Crystal record: Ca2Mg2Ag3Au5In4 (Cm)

This crystal was modelled from CaMgAu4In2 (R-3m) by replacing 37.5% of the Au by Ag in an ordered pattern.

Method
Structure relaxed by PBEsol in the program VASP. Relaxed separately: the machine-learned potential PET-OMat-S.

Computing times, on virtual CPUs of a shared Intel Xeon server
Method | k-points | One run
PBEsol (VASP) | 6×4×6 | 3.7 min on 6 CPUs
r2SCAN (VASP) | 6×4×6 | 3.6 min on 16 CPUs
mBEEF (VASP) | 6×4×6 | 7.5 min on 8 CPUs
PET-OMat-S | n/a | under 1 s on 1 CPU
One run is the wall time to compute the 16-atom cell from scratch, at fixed geometry with those k-points, plus any analysis of its bands, orbitals and charges, which differs between methods.

The density of states is a broadened average over interpolated bands, and can be 20% or more from the value at the Fermi level itself. The k-mesh alone changes the proportions of a cell here by 2.3%, so axial ratios and single lattice constants are uncertain by about that much. The k-mesh alone can make changes of about 3% in the density of states, so its trend here is hardly resolved.

Structure
The crystal is monoclinic (Cm). Its primitive cell in extended XYZ format, in Å:
16
Lattice="2.3693 -4.1037 0 -7.1113 -4.1057 0.1357 0.1188 2.8044 -8.1726" pbc="T T T"
Mg -4.752 -2.743 -3.759
Mg 0.119 -2.667 -4.332
Ca 2.465 -1.313 -8.171
Ca -2.222 -1.283 -8.096
In -4.706 -5.453 -1.933
In -2.422 -1.398 -1.895
In -2.199 -4.006 -6.126
In 0.091 0.053 -6.059
Au -4.504 -5.336 -4.804
Au -2.435 -1.406 -4.795
Au 0.163 -2.641 -7.038
Au -4.793 -2.767 -1.033
Au 0.026 -2.721 -1.612
Ag -2.217 -4.016 -3.192
Ag -0.112 -0.065 -3.168
Ag -4.629 -2.673 -6.522

Properties
Method | Formation energy (eV/atom) | Volume per atom (Å³) | Bulk modulus (GPa) | Density of states within 0.4 eV of E_F (states/eV per atom)
PBEsol | −0.421 | 19.81 | n/a | 0.33
PET-OMat-S | −0.428 | 20.90 | 59 | n/a

It has no band gap in PBEsol.

Stability
At 0 K, PET-OMat-S finds a vibration that is very soft or unstable. Its PBEsol energy of mixing from CaMgAu4In2 and CaMgAg4In2 in the R-3m structure is −19 meV/atom.